Mg2La3AlO8 (Amm2)

Mg2La3AlO8 was modelled from Mg2La3LuO8 (Amm2; itself made from MgLa2O4 by substitution) by replacing Lu by Al.

We optimised the atoms and lattice with plane-wave r2SCAN in VASP, keeping the symmetry. We then ran the hybrid HSE06 (VASP) on the result. For comparison we relaxed it with PBEsol (VASP) and the machine-learned potential MACE-MPA-0.

Computing times, on virtual CPUs of a shared Intel Xeon server
Method | k-points | One run
r2SCAN (VASP) | 5×5×5 | 5 min on 4 CPUs
PBEsol (VASP) | 5×5×5 | 5.6 min on 1 CPU
LAK (VASP) | 5×5×5 | 12 min on 1 CPU
MGGAC (VASP) | 5×5×5 | 11 min on 1 CPU
HSE06 (VASP) | 3×3×3 | 3.6 min on 16 CPUs
MACE-MPA-0 | n/a | under 1 s on 1 CPU
One run is the wall time to compute the 14-atom cell from scratch, at fixed geometry with those k-points, plus any analysis of its bands, orbitals and charges, which differs between methods.

A machine-learned potential finds that this structure, once disturbed, distorts and gains at least 236 meV per atom.

The crystal is orthorhombic (Amm2). Its primitive cell in extended XYZ format, in Å:
14
Lattice="5.5045 0 0 0 2.7372 6.0053 0 -2.7372 6.0053" pbc="T T T"
O 4.035 -1.438 6.152
O 4.035 1.438 6.152
O 0 0 2.157
O 0 0 9.983
O 1.47 1.438 6.152
O 1.47 -1.438 6.152
O 2.752 0 8.2
O 2.752 0 3.144
Mg 0 0 0.113
Mg 2.752 0 6.297
La 0 0 4.241
La 0 0 7.709
La 2.752 0 10.302
Al 2.752 0 1.312

Al has 5 O at 1.83 to 2.17 Å.

At 0 K, MACE-MPA-0 finds it unstable, with imaginary vibration at the zone centre (down to 272i cm⁻¹).

Method | Band gap (eV) | Formation energy (eV/atom) | Volume per atom (Å³) | Harmonic-mean electron mass (m_e)
r2SCAN | 2.82 | −3.123 | 12.93 | 0.688
HSE06 | 3.78 | n/a | n/a | n/a
PBEsol | 2.54 | −2.908 | 12.73 | 0.672
MACE-MPA-0 | n/a | −2.947 | 13.31 | n/a

In r2SCAN the valence edge is mainly O p; the conduction edge is mainly La d.